Relaxed structures from a DFT study of interstitial Cu in ZrSiO4 (I41/amd)

They can include metastable forms and reference structures, such as a clean host or a free molecule. Learned potentials proposed many of the starting structures, and made any amorphous part.

A periodic cell (CuO168Si42Zr42, charge -3), relaxed in r2SCAN:
253
Lattice="-13.2452 0 5.988 -6.6226 -13.2452 0 3.3113 3.3113 14.9701" pbc="T T T"
O -4.408 -8.343 0.377
Si -3.609 -5.096 0.744
O -6.593 -10.323 1.131
O -6.625 -12.79 1.199
O -9.935 -12.843 1.81
O -3.457 -3.825 1.823
O -3.083 -6.223 1.894
Si -6.616 -11.516 2.217
Si -6.565 -5.367 2.153
Zr -3.335 -1.737 2.219
O -7.875 -8.44 2.748
O -5.409 -1.672 2.668
O -1.239 -1.664 2.663
O -5.267 -8.4 2.811
O -12.024 -11.617 3.31
O -7.836 -11.55 3.308
O -7.843 -4.951 3.365
O -5.421 -5.029 3.383
Zr -9.927 -11.615 3.729
Si -6.6 -8.236 3.736
Zr -3.346 -5 3.726
Si -6.627 -1.667 3.739
Zr -9.895 -4.949 3.765
O -9.922 -7.073 4.145
O -9.973 -9.523 4.182
O -3.255 -7.076 4.212
O -9.943 -2.857 4.186
O -3.309 -2.889 4.158
O -3.322 -0.449 4.157
O -13.205 -9.507 4.8
O -6.603 -9.471 4.841
O -13.223 -7.061 4.815
O -6.621 -2.856 4.836
O -6.627 -0.435 4.803
O -0.019 -0.416 4.8
O -6.629 -7.067 4.867
Zr -13.235 -11.592 5.226
Zr -6.622 -11.548 5.217
Si -9.926 -8.284 5.228
Zr -6.636 -4.963 5.183
Si -3.321 -1.669 5.224
Si -9.943 -1.64 5.248
Zr -13.346 -4.971 5.263
O -17.748 -11.586 5.657
O -15.316 -11.588 5.664
O -11.15 -11.609 5.661
O -8.712 -11.595 5.657
O -11.192 -4.971 5.672
O -8.74 -4.963 5.688
O -4.537 -4.972 5.683
O -2.08 -4.968 5.683
O -15.249 -8.304 6.269
O -11.137 -8.266 6.311
O -8.713 -8.285 6.31
O -4.505 -8.295 6.325
O -4.536 -1.659 6.304
O -2.102 -1.658 6.299
O -11.164 -1.644 6.315
O -8.725 -1.644 6.319
Si -16.537 -11.589 6.736
Si -9.93 -11.593 6.73
Zr -13.218 -8.272 6.737
Zr -6.609 -8.264 6.725
Si -9.973 -4.966 6.738
Si -3.313 -4.971 6.734
Zr -6.631 -1.663 6.727
Zr -13.265 -1.623 6.731
O -13.22 -10.372 7.154
O -6.63 -10.362 7.159
O -13.241 -6.187 7.183
O -6.631 -6.187 7.176
O -13.282 -3.739 7.154
O -6.635 -3.732 7.172
O -6.622 0.434 7.157
O -0.004 0.444 7.152
O -16.493 -10.395 7.828
O -9.931 -10.372 7.801
O -9.946 -6.184 7.817
O -3.308 -6.187 7.817
O -9.955 -3.745 7.812
O -3.312 -3.747 7.802
O -9.935 0.427 7.8
O -3.309 0.435 7.802
Si -13.238 -11.59 8.225
Si -6.627 -11.583 8.223
Zr -9.913 -8.276 8.227
Zr -3.301 -8.273 8.242
Si -13.264 -4.951 8.237
Si -6.629 -4.96 8.228
Zr -9.951 -1.656 8.231
Zr -3.332 -1.661 8.226
Zr -16.492 -8.277 8.257
O -5.423 -1.648 8.646
O -1.246 -1.647 8.649
O -14.409 -8.314 8.658
O -11.984 -8.278 8.672
O -7.836 -8.268 8.658
O -5.394 -8.273 8.661
O -12.041 -1.65 8.655
O -7.862 -1.647 8.66
O -18.646 -11.553 9.3
O -14.45 -11.597 9.307
O -12.018 -11.585 9.297
O -7.847 -4.957 9.308
O -5.408 -4.961 9.305
O -14.446 -4.918 9.343
O -12.023 -4.95 9.297
O -1.225 1.659 9.294
O 1.218 1.675 9.291
Zr -16.558 -11.581 9.721
Si -13.207 -8.278 9.736
Si -6.615 -8.262 9.727
Zr -9.934 -4.967 9.729
Zr -3.309 -4.96 9.73
Si -6.637 -1.651 9.723
Si -13.265 -1.639 9.721
Si -0.023 -1.648 9.718
Zr -3.309 1.645 9.731
O -9.949 -2.874 10.15
O -3.352 -2.868 10.116
O -9.951 -0.433 10.145
O -3.354 -0.439 10.141
O -16.465 -9.527 10.198
O -9.914 -9.501 10.155
O -9.918 -7.058 10.158
O -3.315 -7.059 10.166
O -13.219 -9.493 10.812
O -6.632 -9.483 10.794
O -13.226 -7.053 10.8
O -6.613 -7.041 10.796
O -13.247 -2.852 10.803
O -6.641 -2.87 10.792
O -6.627 -0.427 10.79
O 0.013 -0.414 10.763
Zr -13.247 -11.578 11.224
Si -16.522 -8.297 11.25
Si -9.916 -8.28 11.228
Si -3.304 -8.289 11.23
Zr -13.257 -4.95 11.217
Zr -6.6 -4.95 11.227
Si -9.949 -1.651 11.216
Si -3.34 -1.668 11.219
Zr 0.012 1.678 11.215
O -17.779 -11.587 11.647
O -11.148 -4.97 11.645
O -2.081 -4.968 11.588
O -4.533 1.665 11.639
O 2.112 1.717 11.624
O -15.338 -11.603 11.652
O -8.707 -4.962 11.656
O -4.516 -4.905 11.653
O -2.093 1.636 11.653
O -2.065 -1.679 12.191
O -15.31 -8.283 12.331
O -11.142 -8.277 12.293
O -8.699 -8.272 12.297
O -4.542 -8.332 12.272
O -8.734 -1.65 12.283
O -4.557 -1.678 12.286
O -11.175 -1.648 12.281
Si -16.561 -11.59 12.719
Zr -13.227 -8.26 12.731
Zr -6.605 -8.268 12.725
Si -9.931 -4.975 12.724
Si -3.268 -4.977 12.721
Zr -13.271 -1.639 12.707
Zr -6.63 -1.623 12.711
Zr 0.006 -1.604 12.711
Si -3.319 1.657 12.725
O 0.15 0.525 13.045
O -13.229 -6.175 13.143
O -6.607 -6.169 13.136
O -13.232 -3.732 13.141
O -6.665 0.481 13.115
O -13.234 -10.344 13.158
O -6.646 -10.335 13.159
O -6.63 -3.72 13.174
O -3.29 -6.302 13.602
O -16.55 -10.369 13.789
O -9.936 -10.36 13.776
O -9.932 -6.194 13.796
O -3.132 -3.764 13.762
O -9.945 -3.749 13.79
O -9.962 0.438 13.792
O -3.373 0.449 13.796
Zr -9.92 -8.309 14.23
Zr -3.301 -8.205 14.241
Si -13.234 -4.954 14.212
Si -6.619 -4.964 14.224
Zr -9.998 -1.657 14.206
Si -6.628 1.674 14.22
Si 0.003 1.658 14.198
Zr -3.171 -1.659 14.268
O -1.119 -1.162 14.375
O -12.018 -8.262 14.642
O -7.841 -8.271 14.647
O -5.409 -8.278 14.641
O -12.061 -1.644 14.619
O -7.971 -1.59 14.636
O -5.574 -1.427 14.602
O -14.454 -8.26 14.655
O -14.46 -4.955 15.268
O -12.017 -4.966 15.287
O -7.849 -4.987 15.283
O -5.403 -4.963 15.302
O -1.228 1.626 15.258
O 1.202 1.64 15.296
O -7.854 1.672 15.285
O -5.421 1.652 15.302
Si -13.232 -8.259 15.719
Si -6.621 -8.305 15.718
Zr -9.928 -4.977 15.722
Si -6.784 -1.511 15.708
Zr -3.324 1.506 15.735
Zr -9.937 1.661 15.717
Cu -4.866 -2.963 15.762
Zr -3.112 -4.601 15.938
O -1.951 -2.573 15.908
O -16.541 -9.492 16.119
O -9.937 -9.537 16.135
O -9.932 -7.08 16.145
O -9.966 -2.872 16.142
O -3.314 -0.523 16.199
O -9.973 -0.428 16.155
O -6.706 -2.814 16.73
O -13.225 -9.482 16.784
O -6.64 -7.09 16.798
O -13.231 -7.042 16.787
O -13.227 -2.877 16.754
O -6.733 -0.368 16.829
Si -9.931 -8.318 17.202
Zr -6.593 -5.015 17.222
Zr -13.248 -4.943 17.212
Si -9.934 -1.655 17.226
Zr -6.626 1.691 17.233
O -11.142 -4.966 17.644
O -8.706 -4.968 17.626
O -4.545 1.64 17.652
O -8.714 1.678 17.651
O -15.309 -8.334 18.259
O -11.148 -8.288 18.282
O -11.152 -1.655 18.303
O -8.719 -1.66 18.291
Zr -13.243 -8.261 18.713
Si -9.915 -4.967 18.71
Si -9.94 1.68 18.719
O -13.218 -6.181 19.123
O -13.269 -3.747 19.134
O -6.615 2.891 19.145
O -9.966 0.445 19.778
O -9.941 2.886 19.805
Si -13.192 -4.968 20.208
O -12.134 -1.788 20.674

A periodic cell (CuO64Si16Zr16, charge -3), relaxed in r2SCAN:
97
Lattice="6.6226 -6.6226 5.988 6.6226 6.6226 5.988 -6.6226 -6.6226 5.988" pbc="T T T"
O 1.115 -0.747 2.504
O -1.175 -1.667 2.716
Si 0.283 -1.702 3.635
Zr 3.272 1.647 3.718
O 3.277 -0.459 4.183
O 3.796 -2.889 4.285
O 0.11 -0.494 4.844
O -0.077 -2.87 4.892
Zr -0.002 -4.964 5.226
Si 3.422 -1.679 5.253
O 4.404 1.456 5.548
O -4.534 -4.952 5.668
O -2.098 -4.954 5.651
O 4.507 -5 5.657
O 2.085 -4.895 5.718
O 2.036 1.686 5.671
O 2.174 -1.752 6.296
O 4.583 -1.527 6.389
Si -3.308 -4.921 6.726
Zr 0.033 -1.679 6.679
Si 3.283 1.636 6.709
Si 3.323 -4.965 6.754
Zr 6.665 -1.605 6.763
Zr 6.654 4.927 6.827
O 5.959 2.775 6.859
O 6.415 -6.092 7.014
O 0.011 -6.183 7.151
O -0.01 -3.744 7.182
O 6.621 -3.71 7.182
O 6.681 0.495 7.155
O 3.297 -6.185 7.82
O -3.267 -6.108 7.815
O -3.3 -3.691 7.783
O 3.39 -3.749 7.827
O 3.276 0.44 7.808
O 3.313 2.868 7.772
Si 6.569 1.845 8.136
Zr 3.401 -8.284 8.234
Si 0.006 -4.973 8.225
Si 6.613 -4.998 8.2
Zr 3.342 -1.648 8.238
Zr -3.373 -8.202 8.302
O -1.163 -8.228 8.635
O 1.262 -1.649 8.62
Cu 8.103 3.313 8.645
O 1.272 -8.295 8.667
O 7.873 -1.656 8.686
O -1.189 -1.65 8.656
O 5.431 -1.635 8.683
O -1.222 -4.969 9.289
O 1.239 -4.979 9.272
O 5.411 -5.038 9.312
O 7.831 -4.867 9.285
O 5.392 1.663 9.295
O 7.828 1.393 9.409
Si 0.034 -8.281 9.724
Zr 3.303 -4.965 9.734
Si 0.051 -1.645 9.712
Zr 3.328 1.661 9.719
Si 6.647 -1.666 9.754
Zr 9.929 1.689 9.782
O 3.332 -9.496 10.164
O 3.328 -7.052 10.163
O 3.34 -2.873 10.154
O 9.98 -2.89 10.178
O 9.957 -0.451 10.158
O 3.329 -0.435 10.156
O 0.079 -2.889 10.734
O 0.066 -0.414 10.749
O 0.045 -9.485 10.815
O 0.024 -7.062 10.801
O 6.62 -2.903 10.801
O 6.608 -0.471 10.844
Zr -0.023 -11.59 11.213
Si 3.339 -8.272 11.23
Zr -0.087 -4.957 11.2
Zr 6.611 -5.023 11.205
Si 3.334 -1.655 11.238
Si 9.952 -1.656 11.24
O 4.509 -4.982 11.647
O 2.068 -4.933 11.65
O 2.118 -8.26 12.299
O 4.542 -8.244 12.312
O 2.109 -1.66 12.282
O 4.557 -1.663 12.286
O 8.718 -1.666 12.288
O 11.154 -1.605 12.316
Si 3.286 -4.981 12.72
Zr 6.621 -1.665 12.741
O 6.629 -6.195 13.141
O 6.595 -3.761 13.147
O 3.313 -6.195 13.787
O 3.333 -3.762 13.797
Zr 3.351 -8.251 14.24
Si 6.628 -4.977 14.215
O 5.42 -5.002 15.29
O 7.866 -4.947 15.262

A periodic cell (CuO168Si42Zr42, charge +2, atomic moments summing to 1 μB), relaxed in r2SCAN:
253
Lattice="-13.2452 0 5.988 -6.6226 -13.2452 0 3.3113 3.3113 14.9701" pbc="T T T"
O -4.512 -8.268 0.317
Si -3.308 -4.974 0.761
O -6.622 -12.806 1.173
O -6.613 -10.367 1.174
O -9.928 -12.83 1.822
O -3.306 -6.195 1.825
O -3.314 -3.754 1.826
Si -6.617 -11.588 2.247
Si -6.61 -4.975 2.249
Zr -3.311 -1.674 2.243
O -7.79 -8.298 2.68
O -5.37 -8.273 2.665
O -5.402 -1.665 2.668
O -1.218 -1.658 2.666
O -12.015 -11.606 3.311
O -7.843 -11.58 3.314
O -7.832 -4.972 3.329
O -5.396 -4.974 3.32
Zr -3.305 -4.975 3.746
Si -6.62 -1.656 3.742
Zr -9.925 -11.635 3.759
Si -6.566 -8.278 3.757
Zr -9.882 -4.923 3.796
O -9.91 -7.061 4.134
O -9.914 -9.501 4.166
O -3.295 -7.06 4.168
O -9.941 -2.86 4.183
O -3.311 -2.885 4.166
O -3.312 -0.45 4.166
O -13.185 -9.48 4.777
O -6.592 -9.498 4.82
O -6.6 -7.054 4.817
O -13.265 -7.027 4.79
O -6.627 -2.876 4.816
O -6.618 -0.434 4.812
O -0.006 -0.435 4.815
Zr -13.24 -11.588 5.233
Zr -6.615 -11.588 5.241
Si -9.92 -8.264 5.236
Si -3.319 -1.669 5.238
Si -9.938 -1.633 5.25
Zr -13.262 -4.954 5.278
Zr -6.601 -4.963 5.252
O -11.149 -4.965 5.642
O -17.77 -11.583 5.663
O -15.331 -11.576 5.659
O -11.147 -11.59 5.656
O -8.71 -11.596 5.66
O -8.718 -4.955 5.671
O -4.528 -4.967 5.663
O -2.091 -4.965 5.664
O -15.313 -8.28 6.3
O -11.146 -8.257 6.295
O -8.702 -8.267 6.305
O -4.52 -8.274 6.314
O -4.536 -1.659 6.309
O -2.099 -1.658 6.309
O -11.156 -1.639 6.319
O -8.716 -1.642 6.316
Si -16.55 -11.584 6.735
Si -9.93 -11.587 6.734
Zr -13.229 -8.277 6.732
Zr -6.609 -8.278 6.742
Si -9.944 -4.96 6.745
Si -3.31 -4.963 6.736
Zr -13.245 -1.646 6.74
Zr -6.625 -1.65 6.732
O -13.236 -10.363 7.145
O -6.624 -10.368 7.158
O -13.233 -6.182 7.159
O -6.627 -6.182 7.162
O -13.239 -3.747 7.162
O -6.628 -3.744 7.163
O -6.619 0.444 7.153
O 0.006 0.436 7.161
O -16.548 -10.364 7.806
O -9.931 -10.362 7.799
O -9.942 -6.182 7.808
O -3.314 -6.181 7.809
O -9.948 -3.739 7.811
O -3.32 -3.743 7.805
O -9.928 0.443 7.81
O -3.312 0.44 7.805
Si -13.241 -11.581 8.225
Si -6.622 -11.586 8.232
Zr -16.528 -8.282 8.236
Zr -9.923 -8.276 8.232
Zr -3.306 -8.263 8.232
Si -13.24 -4.966 8.239
Si -6.632 -4.964 8.235
Zr -3.318 -1.652 8.226
Zr -9.934 -1.644 8.237
O -12.012 -8.277 8.649
O -14.445 -8.277 8.652
O -7.838 -8.274 8.658
O -5.398 -8.273 8.66
O -12.022 -1.651 8.664
O -7.845 -1.654 8.652
O -5.403 -1.653 8.653
O -1.228 -1.655 8.652
O -18.645 -11.593 9.308
O -14.459 -11.581 9.3
O -12.023 -11.582 9.3
O -14.462 -4.969 9.306
O -12.022 -4.963 9.31
O -7.85 -4.965 9.311
O -5.415 -4.964 9.31
O -1.218 1.66 9.304
O 1.222 1.667 9.303
Zr -16.551 -11.581 9.726
Zr -9.932 -11.586 9.722
Si -13.228 -8.276 9.727
Si -6.619 -8.275 9.731
Zr -9.937 -4.963 9.736
Zr -3.33 -4.962 9.726
Si -13.246 -1.654 9.73
Si -6.624 -1.655 9.717
Si -0.019 -1.652 9.728
O -9.93 -9.496 10.149
O -3.309 -2.875 10.145
O -3.306 -0.432 10.145
O -16.543 -9.496 10.155
O -9.93 -7.053 10.159
O -3.311 -7.046 10.158
O -9.914 -2.871 10.167
O -9.91 -0.429 10.166
O -13.234 -9.497 10.8
O -6.619 -9.493 10.805
O -13.229 -7.058 10.801
O -6.625 -7.056 10.807
O -13.246 -2.872 10.804
O -6.628 -2.871 10.8
O -6.623 -0.441 10.799
O -0.004 -0.434 10.8
Zr -13.245 -11.581 11.216
Si -16.545 -8.278 11.229
Si -9.931 -8.279 11.222
Si -3.309 -8.261 11.232
Zr -13.25 -4.967 11.224
Zr -6.627 -4.975 11.225
Si -3.306 -1.653 11.208
Si -9.915 -1.65 11.232
Zr -0.002 1.662 11.224
O -15.329 -11.576 11.646
O -2.093 1.655 11.643
O -17.77 -11.581 11.65
O -8.712 -4.953 11.671
O -4.543 -4.963 11.658
O -2.101 -4.956 11.655
O -11.156 -4.949 11.658
O -4.536 1.638 11.651
O 2.094 1.663 11.656
O -15.327 -8.278 12.302
O -11.15 -8.292 12.297
O -8.713 -8.283 12.301
O -4.528 -8.268 12.305
O -8.713 -1.656 12.345
O -4.526 -1.66 12.275
O -2.094 -1.658 12.292
O -11.147 -1.646 12.299
Si -16.548 -11.568 12.715
Zr -13.244 -8.282 12.72
Zr -6.617 -8.285 12.722
Si -9.939 -4.953 12.729
Si -3.321 -4.965 12.725
Zr -6.591 -1.658 12.67
Zr -13.272 -1.65 12.71
Zr -0.028 -1.644 12.735
Si -3.311 1.64 12.714
O -13.241 -10.382 13.142
O -6.624 -10.37 13.149
O -13.265 -6.187 13.141
O -13.261 -3.741 13.147
O -0.012 0.436 13.147
O -6.638 -6.182 13.156
O -6.606 -3.726 13.178
O -6.663 0.408 13.167
O -16.549 -10.359 13.799
O -9.935 -10.388 13.79
O -9.962 -6.197 13.788
O -3.305 -6.182 13.799
O -9.946 -3.753 13.836
O -3.32 -3.745 13.799
O -9.922 0.45 13.784
O -3.3 0.424 13.79
Zr -9.933 -8.326 14.198
Zr -3.304 -8.278 14.223
Si -13.294 -4.967 14.205
Si -6.611 -4.967 14.225
Zr -3.275 -1.655 14.207
Zr -10.009 -1.606 14.181
Si -6.627 1.651 14.219
Si -0.001 1.654 14.221
O -14.459 -8.275 14.643
O -12.017 -8.268 14.645
O -7.846 -8.29 14.646
O -5.401 -8.284 14.646
O -12.043 -1.652 14.634
O -5.377 -1.572 14.581
O -1.214 -1.663 14.652
O -7.874 -1.745 14.859
O -14.49 -4.959 15.296
O -12.071 -4.985 15.281
O -5.397 -5.011 15.309
O -7.851 -4.939 15.302
O -7.84 1.65 15.303
O -1.219 1.649 15.294
O 1.223 1.644 15.288
O -5.403 1.652 15.288
Si -13.241 -8.265 15.713
Si -6.622 -8.315 15.71
Zr -10.061 -5.103 15.67
Zr -3.267 -4.974 15.708
Si -6.484 -1.546 15.716
Zr -3.308 1.64 15.718
Zr -9.938 1.705 15.715
O -16.552 -9.48 16.146
O -9.935 -9.518 16.134
O -9.917 -7.091 16.143
O -3.326 -2.88 16.142
O -10.011 -0.401 16.114
O -3.313 -0.448 16.142
O -10.106 -2.852 16.189
Cu -8.277 -3.124 16.388
O -6.454 -2.865 16.747
O -13.238 -9.482 16.788
O -6.629 -7.093 16.793
O -13.245 -7.046 16.787
O -13.233 -2.872 16.788
O -6.533 -0.403 16.83
Si -9.929 -8.317 17.22
Zr -13.279 -4.964 17.224
Si -10.044 -1.541 17.239
Zr -6.615 1.704 17.223
Zr -6.487 -5.097 17.253
O -11.143 -5.01 17.618
O -8.693 -4.829 17.6
O -8.712 1.655 17.636
O -4.529 1.66 17.64
O -8.708 -1.681 18.172
O -15.333 -8.269 18.291
O -11.149 -8.282 18.285
O -11.189 -1.571 18.342
Zr -13.245 -8.265 18.715
Si -9.929 -4.937 18.698
Si -9.929 1.663 18.714
O -13.242 -6.176 19.131
O -13.227 -3.74 19.131
O -6.624 2.889 19.137
O -9.907 0.43 19.776
O -9.931 2.877 19.79
Si -13.225 -4.96 20.206
O -12.024 -1.657 20.651

A periodic cell (CuO64Si16Zr16, charge +2, atomic moments summing to 0.9 μB), relaxed in r2SCAN:
97
Lattice="6.6226 -6.6226 5.988 6.6226 6.6226 5.988 -6.6226 -6.6226 5.988" pbc="T T T"
Cu 1.551 0.124 2.174
O -1.209 -1.709 2.647
O 1.235 -1.725 2.672
Si -0.031 -1.693 3.753
Zr 3.413 1.723 3.799
O 3.27 -0.438 4.12
O 3.363 -2.885 4.173
O 0.017 -0.411 4.745
O -0.007 -2.884 4.829
Zr 0.012 -4.977 5.236
Si 3.305 -1.642 5.23
O -2.079 -4.954 5.642
O 2.092 1.655 5.621
O -4.556 -4.987 5.737
O 2.099 -4.97 5.663
O 4.542 -5.005 5.674
O 4.535 1.662 5.672
O 2.081 -1.659 6.295
O 4.528 -1.608 6.295
Si 3.313 -4.97 6.743
Si -3.267 -4.928 6.719
Zr 0.001 -1.662 6.749
Zr 6.617 -1.615 6.718
Si 3.291 1.655 6.73
Zr 6.545 4.857 6.679
O 6.506 -3.7 7.093
O 6.627 2.854 7.148
O -0.01 -6.189 7.158
O 0.003 -3.747 7.166
O 6.627 0.439 7.155
O 6.511 -6.174 7.295
O -3.222 -6.2 7.801
O 3.322 -6.183 7.823
O -3.258 -3.758 7.831
O 3.315 -3.743 7.806
O 3.289 0.439 7.803
O 3.293 2.875 7.798
Zr -3.158 -8.437 8.236
Zr 3.308 -8.278 8.242
Si 0.009 -4.968 8.226
Si 6.445 -4.797 8.233
Zr 3.309 -1.656 8.232
Si 6.624 1.644 8.239
O 1.245 -8.262 8.646
O 7.837 -1.669 8.641
O -1.171 -8.282 8.652
O 5.397 -1.662 8.661
O -1.222 -1.64 8.666
O 1.216 -1.635 8.662
O 7.828 -4.89 9.157
O -1.203 -4.973 9.316
O 1.215 -4.972 9.308
O 5.401 1.651 9.296
O 7.845 1.663 9.306
O 5.352 -4.85 9.375
Si 0.047 -8.272 9.727
Zr 3.267 -4.961 9.749
Si 6.625 -1.659 9.723
Si -0.001 -1.638 9.733
Zr 9.928 1.623 9.747
Zr 3.318 1.654 9.713
O 3.309 -9.509 10.157
O 3.325 -7.062 10.156
O 3.258 -2.869 10.174
O 9.932 -2.867 10.16
O 3.315 -0.425 10.17
O 9.922 -0.438 10.153
O 0.024 -9.495 10.779
O 0.014 -7.052 10.792
O -0.008 -2.881 10.793
O 6.662 -2.891 10.788
O -0.003 -0.44 10.843
O 6.624 -0.445 10.802
Zr -0.016 -11.56 11.176
Si 3.318 -8.285 11.226
Zr 0.014 -4.984 11.224
Si 3.297 -1.646 11.238
Si 9.917 -1.645 11.226
Zr 6.589 -4.958 11.278
O 2.082 -4.982 11.662
O 4.526 -4.992 11.674
O 2.095 -8.295 12.297
O 4.541 -8.279 12.296
O 4.538 -1.707 12.295
O 11.139 -1.66 12.292
O 2.087 -1.599 12.346
O 8.713 -1.647 12.301
Si 3.304 -5.014 12.727
Zr 6.651 -1.652 12.704
O 6.63 -6.184 13.14
O 6.628 -3.747 13.153
O 3.294 -6.213 13.807
O 3.311 -3.796 13.803
Zr 3.311 -8.274 14.211
Si 6.625 -4.971 14.221
O 5.401 -4.972 15.289
O 7.838 -4.975 15.303

A periodic cell (CuO64Si16Zr16, charge +3, net moment 2 μB), relaxed in HSE06:
97
Lattice="6.6226 -6.6226 5.988 6.6226 6.6226 5.988 -6.6226 -6.6226 5.988" pbc="T T T"
O -1.201 -1.698 2.645
O 1.25 -1.432 2.627
Si -0.003 -1.586 3.737
Zr 3.406 1.694 3.776
O 3.352 -0.442 4.139
O 3.334 -2.872 4.178
O 0.082 -2.831 4.765
O -0.023 -0.376 4.811
Zr 0.028 -4.944 5.213
Si 3.319 -1.633 5.251
O -2.098 -4.875 5.569
O 2.089 1.66 5.581
O 2.087 -4.963 5.669
O 4.501 -4.973 5.653
O 4.532 1.688 5.651
O -4.611 -5.138 6.024
O 2.097 -1.63 6.314
O 4.534 -1.633 6.321
Si -3.155 -4.873 6.747
Zr 0.005 -1.645 6.737
Zr 6.621 -1.63 6.746
Si 3.284 1.671 6.696
Zr 6.446 4.834 6.657
Si 3.295 -4.952 6.754
O -0.031 -6.167 7.139
O -0.004 -3.738 7.136
O 6.482 -3.728 7.115
O 6.629 0.444 7.139
O 6.675 2.868 7.146
O 6.432 -6.193 7.184
Cu -4.967 -6.459 7.484
O -3.12 -6.193 7.784
O 3.342 -6.167 7.829
O 3.315 -3.738 7.832
O 3.292 0.463 7.782
O 3.283 2.884 7.779
O -3.17 -3.728 7.853
Si 0.017 -4.952 8.214
Si 6.467 -4.873 8.22
Zr 3.306 -1.645 8.231
Si 6.646 1.643 8.22
Zr -3.135 -8.411 8.311
Zr 3.291 -8.253 8.25
O 1.243 -8.245 8.646
O 7.827 -1.669 8.641
O -1.222 -1.634 8.647
O -1.157 -8.301 8.668
O 5.39 -1.658 8.67
O 1.214 -1.63 8.653
O 7.923 -5.138 8.943
O -1.189 -4.973 9.315
O 1.224 -4.963 9.299
O 7.846 1.647 9.31
O 5.419 1.676 9.267
O 5.41 -4.874 9.399
Zr 3.366 1.673 9.624
Si 0.063 -8.275 9.745
Si 6.618 -1.659 9.731
Si -0.008 -1.633 9.717
Zr 3.284 -4.944 9.754
Zr 9.912 1.626 9.75
O 3.329 -7.061 10.15
O 9.889 -2.872 10.15
O 9.914 -0.437 10.147
O 3.262 -9.515 10.157
O 3.23 -2.831 10.203
O 3.335 -0.377 10.157
O 0.045 -9.494 10.806
O 0.021 -7.06 10.809
O -0.022 -2.873 10.79
O 6.672 -2.892 10.799
O -0.041 -0.441 10.829
O 6.605 -0.438 10.806
Zr -0.095 -11.551 11.191
Si 3.316 -8.281 11.225
Zr 0.022 -4.997 11.206
Si 9.871 -1.652 11.211
Si 3.314 -1.586 11.232
Zr 6.569 -4.95 11.332
O 2.089 -4.976 11.646
O 4.515 -4.947 11.689
O 2.107 -8.292 12.314
O 4.544 -8.28 12.286
O 4.513 -1.699 12.323
O 11.091 -1.678 12.287
O 8.691 -1.622 12.31
O 2.062 -1.431 12.341
Si 3.288 -4.98 12.736
Zr 6.644 -1.63 12.705
O 6.642 -6.159 13.174
O 6.651 -3.738 13.177
O 3.305 -6.179 13.817
O 3.259 -3.755 13.81
Zr 3.313 -8.252 14.21
Si 6.65 -4.952 14.26
O 5.402 -4.934 15.305
O 7.846 -4.962 15.375

A periodic cell (CuO64Si16Zr16, charge +2, net moment 1 μB), relaxed in HSE06:
97
Lattice="6.6226 -6.6226 5.988 6.6226 6.6226 5.988 -6.6226 -6.6226 5.988" pbc="T T T"
Cu 1.656 0.226 1.497
O 1.232 -1.549 2.642
O -1.21 -1.704 2.653
Si 0.003 -1.627 3.737
Zr 3.367 1.696 3.781
O 3.328 -0.438 4.128
O 3.332 -2.871 4.171
O 0.052 -2.85 4.797
O -0.022 -0.403 4.801
Zr 0.035 -4.949 5.219
Si 3.314 -1.631 5.24
O -2.058 -4.872 5.59
O 2.097 1.659 5.618
O 2.101 -4.965 5.662
O 4.519 -4.966 5.653
O 4.528 1.677 5.659
O -4.543 -5.027 5.832
O 2.096 -1.631 6.309
O 4.53 -1.628 6.311
Si 3.309 -4.956 6.747
Si -3.177 -4.854 6.716
Zr 0.004 -1.645 6.737
Zr 6.621 -1.627 6.737
Si 3.295 1.666 6.723
Zr 6.501 4.847 6.691
O -0.023 -6.17 7.145
O 6.53 -3.72 7.125
O 6.627 0.44 7.144
O 6.649 2.856 7.146
O 6.461 -6.165 7.204
O 0.002 -3.737 7.151
O -3.149 -6.164 7.763
O 3.334 -6.17 7.823
O -3.219 -3.721 7.843
O 3.31 -3.737 7.818
O 3.299 0.456 7.805
O 3.291 2.881 7.801
Zr 3.296 -8.264 8.248
Si 0.003 -4.956 8.221
Zr 3.307 -1.645 8.232
Si 6.633 1.639 8.228
Zr -3.189 -8.399 8.277
Si 6.488 -4.854 8.251
O 1.232 -8.252 8.646
O 7.833 -1.655 8.645
O -1.18 -8.293 8.659
O 5.398 -1.656 8.66
O -1.219 -1.629 8.657
O 1.216 -1.631 8.659
O 7.855 -5.028 9.135
O -1.207 -4.965 9.315
O 1.21 -4.965 9.306
O 5.411 1.664 9.281
O 7.846 1.652 9.305
O 5.37 -4.871 9.378
Si 0.039 -8.271 9.733
Zr 3.276 -4.95 9.749
Si 6.621 -1.652 9.728
Si -0.003 -1.632 9.729
Zr 9.925 1.635 9.745
Zr 3.336 1.665 9.68
O 3.322 -7.058 10.15
O 3.277 -9.502 10.158
O 9.907 -2.866 10.157
O 3.259 -2.85 10.171
O 3.334 -0.403 10.167
O 9.924 -0.433 10.154
O 0.027 -9.489 10.799
O 0.01 -7.056 10.802
O -0.02 -2.872 10.797
O 6.658 -2.879 10.798
O -0.017 -0.437 10.839
O 6.613 -0.436 10.806
Zr -0.055 -11.55 11.186
Si 3.313 -8.275 11.228
Zr 0.01 -4.989 11.211
Si 3.309 -1.626 11.231
Si 9.896 -1.648 11.222
Zr 6.599 -4.958 11.276
O 2.088 -4.971 11.651
O 4.524 -4.959 11.675
O 2.101 -8.278 12.311
O 4.536 -8.278 12.296
O 4.522 -1.704 12.314
O 11.115 -1.67 12.297
O 8.702 -1.629 12.31
O 2.079 -1.547 12.327
Si 3.301 -4.984 12.728
Zr 6.638 -1.641 12.708
O 6.636 -6.167 13.151
O 6.643 -3.741 13.155
O 3.307 -6.183 13.812
O 3.285 -3.767 13.81
Zr 3.314 -8.251 14.218
Si 6.639 -4.956 14.232
O 7.838 -4.964 15.338
O 5.406 -4.945 15.296
